Crystal record: AuH4BiO4 (P2/m)

AuH4BiO4 was derived from CuH4BiO4 (P2/m; itself made from H2NiO2 by substitution) by replacing Cu by Au.

The geometry is from PBE+D3(BJ) (VASP, 520 eV cutoff) under symmetry constraints. Single-point runs followed with the hybrid HSE06 (VASP) and r2SCAN (VASP).

Computing times, on virtual CPUs of a shared server
Method | k-points | One run
PBE+D3(BJ) (VASP) | 8×9×6 | 2.4 min on 2 CPUs
r2SCAN (VASP) | 8×9×6 | 7.1 min on 6 CPUs
HSE06 (VASP) | 4×5×3 | 6.3 min on 12 CPUs
One run is the wall time to compute the 10-atom cell from scratch, at fixed geometry with those k-points, plus any analysis of its bands, orbitals and charges, which differs between methods.

An atom moved by 1.1 Å as the cell relaxed, so its bonds may not be those that it was built with. The cell's proportions changed by 29% as it relaxed. A machine-learned potential finds that this structure, once disturbed, distorts and gains at least 23 meV per atom. Spin-orbit coupling is left out of the properties listed below, though the crystal holds Bi.

Property | Method and value
Band gap (eV) | PBE+D3(BJ) gives 2.20, HSE06 gives 3.25, r2SCAN gives 2.52
Formation energy (eV/atom) | PBE+D3(BJ) gives −0.856
Volume per atom (Å³) | PBE+D3(BJ) gives 11.50
Harmonic-mean electron mass (m_e) | PBE+D3(BJ) gives 0.937
Harmonic-mean hole mass (m_e) | PBE+D3(BJ) gives 0.65

In PBE+D3(BJ) the gap is indirect; the valence edge is mainly O p.

data_AuH4BiO4
_symmetry_space_group_name_H-M 'P2/m'
_symmetry_Int_Tables_number 10
_cell_length_a 4.079
_cell_length_b 4.3
_cell_length_c 6.656
_cell_angle_alpha 90
_cell_angle_beta 99.91
_cell_angle_gamma 90
loop_
_atom_site_label
_atom_site_fract_x
_atom_site_fract_y
_atom_site_fract_z
H1 0.6459 0 0.2676
H2 0.3735 0.5 0.1553
O1 0.1095 0 0.7142
O2 0.4365 0.5 0.3036
Au1 0 0 0
Bi1 0 0.5 0.5

Bi has 8 O at 2.38 to 2.58 Å.